Relaxed structures: ScHf2TaC4

In ScHf2TaC4, every Ta atom was replaced by Ti, V or Nb. Each began in the structure of ScHf2TaC4, and the atoms and the lattice relaxed within its symmetry.

ScHf2TaC4 (P2/m), relaxed in PBEsol (VASP):
{"group": "P2/m", "cell": {"a": 5.561, "b": 3.221, "c": 5.584, "beta": 109.25}, "sites": [["C", "2m", 0.2439, 0, 0.7427], ["C", "2n", 0.2486, 0.5, 0.2574], ["Hf", "1e", 0.5, 0.5, 0], ["Hf", "1g", 0.5, 0, 0.5], ["Sc", "1a", 0, 0, 0], ["Ta", "1f", 0, 0.5, 0.5]]}

ScHf2TaC4 (P2/m), relaxed in BEEF-vdW (VASP):
{"group": "P2/m", "cell": {"a": 5.611, "b": 3.25, "c": 5.635, "beta": 109.24}, "sites": [["C", "2m", 0.2438, 0, 0.7426], ["C", "2n", 0.2484, 0.5, 0.2575], ["Hf", "1e", 0.5, 0.5, 0], ["Hf", "1g", 0.5, 0, 0.5], ["Sc", "1a", 0, 0, 0], ["Ta", "1f", 0, 0.5, 0.5]]}

ScHf2TiC4 (P2/m), relaxed in PBEsol (VASP):
{"group": "P2/m", "cell": {"a": 5.535, "b": 3.208, "c": 5.569, "beta": 109.51}, "sites": [["C", "2m", 0.243, 0, 0.741], ["C", "2n", 0.2489, 0.5, 0.2573], ["Hf", "1e", 0.5, 0.5, 0], ["Hf", "1g", 0.5, 0, 0.5], ["Sc", "1a", 0, 0, 0], ["Ti", "1f", 0, 0.5, 0.5]]}

ScHf2TiC4 (P2/m), relaxed in BEEF-vdW (VASP):
{"group": "P2/m", "cell": {"a": 5.59, "b": 3.241, "c": 5.623, "beta": 109.52}, "sites": [["C", "2m", 0.2432, 0, 0.7412], ["C", "2n", 0.249, 0.5, 0.2571], ["Hf", "1e", 0.5, 0.5, 0], ["Hf", "1g", 0.5, 0, 0.5], ["Sc", "1a", 0, 0, 0], ["Ti", "1f", 0, 0.5, 0.5]]}

ScHf2VC4 (P2/m), relaxed in PBEsol (VASP):
{"group": "P2/m", "cell": {"a": 5.45, "b": 3.176, "c": 5.508, "beta": 109.2}, "sites": [["C", "2m", 0.2362, 0, 0.7358], ["C", "2n", 0.2434, 0.5, 0.2611], ["Hf", "1e", 0.5, 0.5, 0], ["Hf", "1g", 0.5, 0, 0.5], ["Sc", "1a", 0, 0, 0], ["V", "1f", 0, 0.5, 0.5]]}

ScHf2VC4 (P2/m), relaxed in BEEF-vdW (VASP):
{"group": "P2/m", "cell": {"a": 5.505, "b": 3.209, "c": 5.563, "beta": 109.21}, "sites": [["C", "2m", 0.2367, 0, 0.7363], ["C", "2n", 0.2438, 0.5, 0.2608], ["Hf", "1e", 0.5, 0.5, 0], ["Hf", "1g", 0.5, 0, 0.5], ["Sc", "1a", 0, 0, 0], ["V", "1f", 0, 0.5, 0.5]]}

ScHf2NbC4 (P2/m), relaxed in PBEsol (VASP):
{"group": "P2/m", "cell": {"a": 5.564, "b": 3.224, "c": 5.587, "beta": 109.24}, "sites": [["C", "2m", 0.2451, 0, 0.7437], ["C", "2n", 0.2492, 0.5, 0.2571], ["Hf", "1e", 0.5, 0.5, 0], ["Hf", "1g", 0.5, 0, 0.5], ["Nb", "1f", 0, 0.5, 0.5], ["Sc", "1a", 0, 0, 0]]}

ScHf2NbC4 (P2/m), relaxed in BEEF-vdW (VASP):
{"group": "P2/m", "cell": {"a": 5.615, "b": 3.253, "c": 5.638, "beta": 109.23}, "sites": [["C", "2m", 0.2451, 0, 0.7439], ["C", "2n", 0.2491, 0.5, 0.257], ["Hf", "1e", 0.5, 0.5, 0], ["Hf", "1g", 0.5, 0, 0.5], ["Nb", "1f", 0, 0.5, 0.5], ["Sc", "1a", 0, 0, 0]]}

ScHf2VC4 (P2/m), held on the lattice of ScHf2TaC4, relaxed in r2SCAN (VASP):
{"group": "P2/m", "cell": {"a": 5.6, "b": 3.244, "c": 5.624, "beta": 109.23}, "sites": [["C", "2m", 0.2389, 0, 0.7366], ["C", "2n", 0.2465, 0.5, 0.2622], ["Hf", "1e", 0.5, 0.5, 0], ["Hf", "1g", 0.5, 0, 0.5], ["Sc", "1a", 0, 0, 0], ["V", "1f", 0, 0.5, 0.5]]}

ScHf2VC4 (P2/m), held on the lattice of ScHf2TaC4, relaxed in PBEsol (VASP):
{"group": "P2/m", "cell": {"a": 5.561, "b": 3.221, "c": 5.584, "beta": 109.25}, "sites": [["C", "2m", 0.2374, 0, 0.7361], ["C", "2n", 0.245, 0.5, 0.2617], ["Hf", "1e", 0.5, 0.5, 0], ["Hf", "1g", 0.5, 0, 0.5], ["Sc", "1a", 0, 0, 0], ["V", "1f", 0, 0.5, 0.5]]}

ScHf2VC4 (P2/m), held on the lattice of ScHf2TaC4, relaxed in BEEF-vdW (VASP):
{"group": "P2/m", "cell": {"a": 5.611, "b": 3.25, "c": 5.635, "beta": 109.24}, "sites": [["C", "2m", 0.2379, 0, 0.7366], ["C", "2n", 0.2453, 0.5, 0.2612], ["Hf", "1e", 0.5, 0.5, 0], ["Hf", "1g", 0.5, 0, 0.5], ["Sc", "1a", 0, 0, 0], ["V", "1f", 0, 0.5, 0.5]]}
